Relaxed structures: WMoN2

Biaxial strain was applied to WMoN2 in the (0001) plane. Positive strain is tensile. Indices refer to the conventional cell of the ordered crystal (P63/mmc). The atoms and the rest of the lattice relaxed, so that the only stress is the imposed one.

WMoN2 (P63/mmc), -1.6% biaxial strain in the (0001) plane, relaxed in PBEsol (VASP):
{"group": "P6_3/mmc", "cell": {"a": 2.786, "c": 11.534}, "sites": [["Mo", "2b", 0, 0, 0.25], ["N", "4f", "1/3", "2/3", 0.1284], ["W", "2a", 0, 0, 0]]}

WMoN2 (P63/mmc), -0.8% biaxial strain in the (0001) plane, relaxed in PBEsol (VASP):
{"group": "P6_3/mmc", "cell": {"a": 2.809, "c": 11.482}, "sites": [["Mo", "2b", 0, 0, 0.25], ["N", "4f", "1/3", "2/3", 0.1283], ["W", "2a", 0, 0, 0]]}

WMoN2 (P63/mmc), +0.8% biaxial strain in the (0001) plane, relaxed in PBEsol (VASP):
{"group": "P6_3/mmc", "cell": {"a": 2.854, "c": 11.375}, "sites": [["Mo", "2b", 0, 0, 0.25], ["N", "4f", "1/3", "2/3", 0.1281], ["W", "2a", 0, 0, 0]]}

WMoN2 (P63/mmc), +1.6% biaxial strain in the (0001) plane, relaxed in PBEsol (VASP):
{"group": "P6_3/mmc", "cell": {"a": 2.877, "c": 11.321}, "sites": [["Mo", "2b", 0, 0, 0.25], ["N", "4f", "1/3", "2/3", 0.128], ["W", "2a", 0, 0, 0]]}

WMoN2 (P63/mmc), +1.6% biaxial strain in the (0001) plane, other dimensions held, relaxed in PBEsol (VASP):
{"group": "P6_3/mmc", "cell": {"a": 2.877, "c": 11.427}, "sites": [["Mo", "2b", 0, 0, 0.25], ["N", "4f", "1/3", "2/3", 0.1281], ["W", "2a", 0, 0, 0]]}
